Computed properties of Ga3B5In4P8As4 (C2)

Ga3B5In4P8As4 was derived from Ga2AlP2As (Pmm2; itself made from GaP by substitution) by replacing Al by In, then replacing 62.5% of the Ga by B in an ordered pattern.

VASP relaxed the cell in r2SCAN, with PBE PAW potentials (B, P, Ga_d, As, In_d), a 520 eV cutoff, Gaussian smearing of 0.1 eV. That geometry also served for the hybrid HSE06 (VASP).

Computing times, on virtual CPUs of a shared Intel Xeon server
Method | k-points | One run
r2SCAN (VASP) | 6×6×6 | 7.1 min on 16 CPUs
HSE06 (VASP) | 3×3×3 | 57 min on 16 CPUs
One run is the wall time to compute the 24-atom cell from scratch, at fixed geometry with those k-points, plus any analysis of its bands, orbitals and charges, which differs between methods.

The formation energy's elemental references include orthorhombic P.

Band gap (eV): r2SCAN gives 0.51, HSE06 gives 0.97
Formation energy (eV/atom): r2SCAN gives −0.144
Volume per atom (Å³): r2SCAN gives 18.58
Harmonic-mean electron mass (m_e): r2SCAN gives 0.361

In r2SCAN the valence edge is mainly As p. PBEsol in the program VASP disagrees on the band gap, giving 0.14 eV.

At 0 K, the machine-learned potential PET-OMat-S finds no imaginary vibration at the zone centre. Its r2SCAN energy of mixing from Ga2InP2As and B2InP2As in the Pmm2 structure is +38 meV/atom.

Monoclinic, C2 (No. 5), with a = 7.378 Å, b = 32.464 Å, c = 5.215 Å, β = 134.5°
In 2a (0, 0.0017, 0), 2a (0, 0.4988, 0), 2b (0, 0.7461, 1/2), 2b (0, 0.2466, 1/2)
P 4c (0.259, 0.1948, 0.005), 4c (0.294, 0.8766, 0.043), 4c (0.222, 0.4495, 0.514), 4c (0.282, 0.5516, 0.072)
Ga 2b (0, 0.5844, 1/2), 2a (0, 0.8382, 0), 2b (0, 0.9151, 1/2)
B 2b (0, 0.0890, 1/2), 2a (0, 0.1631, 0), 2a (0, 0.6623, 0), 2a (0, 0.3416, 0), 2b (0, 0.4118, 1/2)
As 4c (0.232, 0.1272, 0.497), 4c (0.225, 0.3009, 0.441)